Crystal record: FeIrSi2 (P4/mmm)

This crystal was modelled from MnCoSi2 (P4/mmm) by replacing Mn by Fe, then replacing Co by Ir.

How was it computed?
r2SCAN: meta-GGA DFT (our DFT code), gave the structure
HSE06: hybrid DFT (our DFT code), relaxed for itself
PBEsol: plane-wave DFT (our DFT code), relaxed for itself

Computing times, on virtual CPUs of a shared AMD EPYC server
Method | k-points | One run
r2SCAN (our DFT code) | 10×10×14 | 36 s on 1 CPU
PBEsol (our DFT code) | 10×10×14 | 28 s on 1 CPU
r2SCAN+SOC (VASP) | 10×10×14 | not given
SCAN (VASP) | 10×10×14 | not given
mBEEF (VASP) | 10×10×14 | not given
HSE06 (our DFT code) | 8×8×11 | 50 s on 2 CPUs
RPA@PBEsol (VASP) | n/a | not given
PBEsol+DMFT (w2dynamics) | 20×18×18 | not given
One run is the wall time to compute the 4-atom cell from scratch, at fixed geometry with those k-points, plus any analysis of its bands, orbitals and charges, which differs between methods. The RPA's time for a cell covers about twenty starts of its program, on the primitive cell and several k-meshes, which count as one run. DMFT's k-points and times are for primitive cells, which can have fewer atoms, and one run covers its bands and all the iterations of its loop.

A machine-learned potential finds that this structure, once disturbed, distorts and gains at least 30 meV per atom. r2SCAN: This metal's phonons change too much with the k-mesh or smearing to give. The properties listed below are for a state with no moment on Fe. HSE06 tends to make a metal's bands too wide and its moments too large, so a GGA is often nearer to measurement. The density of states is a broadened average over interpolated bands, and can be 20% or more from the value at the Fermi level itself.

Where are the atoms?
data_FeIrSi2
_symmetry_space_group_name_H-M 'P4/mmm'
_symmetry_Int_Tables_number 123
_cell_length_a 3.87
_cell_length_b 3.87
_cell_length_c 3.161
_cell_angle_alpha 90
_cell_angle_beta 90
_cell_angle_gamma 90
loop_
_atom_site_label
_atom_site_fract_x
_atom_site_fract_y
_atom_site_fract_z
Si1 0 0.5 0.5
Fe1 0 0 0
Ir1 0.5 0.5 0

What does the calculation predict?
Property | Method and value
Formation energy (eV/atom) | r2SCAN gives −0.216, HSE06 gives −0.111, PBEsol gives −0.454
Volume per atom (Å³) | r2SCAN gives 11.83, HSE06 gives 11.72, PBEsol gives 11.83
Bulk modulus (GPa) | HSE06 gives 270, PBEsol gives 260
Density of states at E_F (states/eV per atom) | r2SCAN gives 0.41, HSE06 gives 0.32, PBEsol gives 0.43

It has no band gap in r2SCAN. It has none in HSE06 either. Dynamical mean-field theory (PBEsol+DMFT in w2dynamics; U = 6.6 eV and J = 0.82 eV on Fe d) describes the paramagnet at 600 K. Such results depend on U and J. The paramagnet is a Fermi liquid. It has a mass enhancement of 1.4 and no large unscreened d moment.

What is known of its stability?
At 0 K, PBEsol finds no imaginary vibration at the zone centre. The RPA's numerical error is about 5 meV per atom in a crystal with a clear gap and 15 in one without (40 in a magnetic metal), or at times three times that, so it doesn't resolve smaller differences. Its formation energies count from magnetic elements whose own energies can be 0.1 to 0.2 eV per atom off. In RPA@PBEsol (VASP), at the r2SCAN geometry and so with some strain energy, this crystal's formation energy from the elements is −0.258 eV/atom.